NaNbF3 (Imma)

This crystal was derived from NaVF3 (Imma) by replacing V by Nb.

Structure relaxed by PBEsol in the program GPAW. Relaxed separately: r2SCAN (GPAW).

Computing times, on virtual CPUs of a shared Intel Xeon server
Method | k-points | One run
PBEsol (GPAW) | 7×7×7 | 3.6 min on 2 CPUs
r2SCAN (GPAW) | 7×7×7 | 4.4 min on 8 CPUs
HSE06 (VASP) | 4×4×4 | not given
One run is the wall time to compute the 10-atom cell from scratch, at fixed geometry with those k-points, plus any analysis of its bands, orbitals and charges, which differs between methods.

The cell's proportions changed by 36% as it relaxed. The density of states is a broadened average over interpolated bands, and can be 20% or more from the value at the Fermi level itself. A review of the runs doubts the band gap and density of states, as a missing or small moment may come from starting with too little spin, or none.

The crystal is orthorhombic (Imma). Its primitive cell in POSCAR format:
NaNbF3
1.0
-2.4729 4.7037 2.6537
2.4729 -4.7037 2.6537
2.4729 4.7037 -2.6537
F Na Nb
6 2 2
Direct
0.1695 0.9195 0.25
0.8305 0.0805 0.75
0.3603 0.5 0.3603
0.6397 0.5 0.6397
0.6397 0 0.1397
0.3603 0 0.8603
0.7637 0.5137 0.25
0.2363 0.4863 0.75
0 0 0
0.5 0 0.5

Formation energy (eV/atom): PBEsol gives −2.070, r2SCAN gives −2.310
Volume per atom (Å³): PBEsol gives 12.35, r2SCAN gives 12.54
Density of states at E_F (states/eV per atom): PBEsol gives 0.63, r2SCAN gives 0.50
Highest phonon at Γ (cm⁻¹): PBEsol gives 512

It has no band gap in PBEsol, and the states at the Fermi level are mainly Nb d. The machine-learned potential CHGNet 0.3.0 has no result, as it relaxes the crystal to another structure. PBEsol+DMFT in the program w2dynamics has no result, as its moments came out too far above those with which the cell was relaxed.

At 0 K, PBEsol finds it unstable, with imaginary vibration at the zone centre (down to 216i cm⁻¹).